Relaxed structures: Nb6MnAl

In Nb6MnAl, every Al atom was replaced by Mg, In or Tl. Each began in the structure of Nb6MnAl, and the atoms and the lattice relaxed within its symmetry.

Nb6MnAl (Pm-3), relaxed in rMS-RPBEl (VASP):
{"group": "Pm-3", "cell": {"a": 5.115}, "sites": [["Al", "1b", 0.5, 0.5, 0.5], ["Mn", "1a", 0, 0, 0], ["Nb", "6f", 0, 0.5, 0.2429]]}

Nb6MnAl (Pm-3), relaxed in HISS (our DFT code):
{"group": "Pm-3", "cell": {"a": 5.095}, "sites": [["Al", "1b", 0.5, 0.5, 0.5], ["Mn", "1a", 0, 0, 0], ["Nb", "6f", 0, 0.5, 0.2433]]}

Nb6MnAl (Pm-3), relaxed in HSE06 (our DFT code):
{"group": "Pm-3", "cell": {"a": 5.097}, "sites": [["Al", "1b", 0.5, 0.5, 0.5], ["Mn", "1a", 0, 0, 0], ["Nb", "6f", 0, 0.5, 0.2426]]}

Nb6MnMg (Pm-3), relaxed in PBEsol (our DFT code):
{"group": "Pm-3", "cell": {"a": 5.117}, "sites": [["Mg", "1b", 0.5, 0.5, 0.5], ["Mn", "1a", 0, 0, 0], ["Nb", "6f", 0, 0.5, 0.2407]]}

Nb6MnMg (Pm-3), relaxed in rMS-RPBEl (VASP):
{"group": "Pm-3", "cell": {"a": 5.153}, "sites": [["Mg", "1b", 0.5, 0.5, 0.5], ["Mn", "1a", 0, 0, 0], ["Nb", "6f", 0, 0.5, 0.2408]]}

Nb6MnMg (Pm-3), relaxed in HSE06 (our DFT code):
{"group": "Pm-3", "cell": {"a": 5.132}, "sites": [["Mg", "1b", 0.5, 0.5, 0.5], ["Mn", "1a", 0, 0, 0], ["Nb", "6f", 0, 0.5, 0.24]]}

Nb6MnIn (Pm-3), relaxed in PBEsol (our DFT code):
{"group": "Pm-3", "cell": {"a": 5.144}, "sites": [["In", "1b", 0.5, 0.5, 0.5], ["Mn", "1a", 0, 0, 0], ["Nb", "6f", 0, 0.5, 0.2385]]}

Nb6MnIn (Pm-3), relaxed in rMS-RPBEl (VASP):
{"group": "Pm-3", "cell": {"a": 5.175}, "sites": [["In", "1b", 0.5, 0.5, 0.5], ["Mn", "1a", 0, 0, 0], ["Nb", "6f", 0, 0.5, 0.2392]]}

Nb6MnIn (Pm-3), relaxed in HSE06 (our DFT code):
{"group": "Pm-3", "cell": {"a": 5.161}, "sites": [["In", "1b", 0.5, 0.5, 0.5], ["Mn", "1a", 0, 0, 0], ["Nb", "6f", 0, 0.5, 0.2391]]}

Nb6MnTl (Pm-3), relaxed in PBEsol (our DFT code):
{"group": "Pm-3", "cell": {"a": 5.157}, "sites": [["Mn", "1a", 0, 0, 0], ["Nb", "6f", 0, 0.5, 0.2376], ["Tl", "1b", 0.5, 0.5, 0.5]]}

Nb6MnTl (Pm-3), relaxed in rMS-RPBEl (VASP):
{"group": "Pm-3", "cell": {"a": 5.187}, "sites": [["Mn", "1a", 0, 0, 0], ["Nb", "6f", 0, 0.5, 0.2384], ["Tl", "1b", 0.5, 0.5, 0.5]]}

Nb6MnTl (Pm-3), relaxed in HISS (our DFT code):
{"group": "Pm-3", "cell": {"a": 5.167}, "sites": [["Mn", "1a", 0, 0, 0], ["Nb", "6f", 0, 0.5, 0.2401], ["Tl", "1b", 0.5, 0.5, 0.5]]}

Nb6MnTl (Pm-3), relaxed in HSE06 (our DFT code):
{"group": "Pm-3", "cell": {"a": 5.172}, "sites": [["Mn", "1a", 0, 0, 0], ["Nb", "6f", 0, 0.5, 0.2386], ["Tl", "1b", 0.5, 0.5, 0.5]]}

Nb6MnMg (Pm-3), held on the lattice of Nb6MnAl, relaxed in r2SCAN (our DFT code):
{"group": "Pm-3", "cell": {"a": 5.12}, "sites": [["Mg", "1b", 0.5, 0.5, 0.5], ["Mn", "1a", 0, 0, 0], ["Nb", "6f", 0, 0.5, 0.2405]]}

Nb6MnMg (Pm-3), held on the lattice of Nb6MnAl, relaxed in PBEsol (our DFT code):
{"group": "Pm-3", "cell": {"a": 5.081}, "sites": [["Mg", "1b", 0.5, 0.5, 0.5], ["Mn", "1a", 0, 0, 0], ["Nb", "6f", 0, 0.5, 0.2409]]}

Nb6MnMg (Pm-3), held on the lattice of Nb6MnAl, relaxed in rMS-RPBEl (VASP):
{"group": "Pm-3", "cell": {"a": 5.115}, "sites": [["Mg", "1b", 0.5, 0.5, 0.5], ["Mn", "1a", 0, 0, 0], ["Nb", "6f", 0, 0.5, 0.2409]]}

Nb6MnMg (Pm-3), held on the lattice of Nb6MnAl, relaxed in HSE06 (our DFT code):
{"group": "Pm-3", "cell": {"a": 5.097}, "sites": [["Mg", "1b", 0.5, 0.5, 0.5], ["Mn", "1a", 0, 0, 0], ["Nb", "6f", 0, 0.5, 0.24]]}
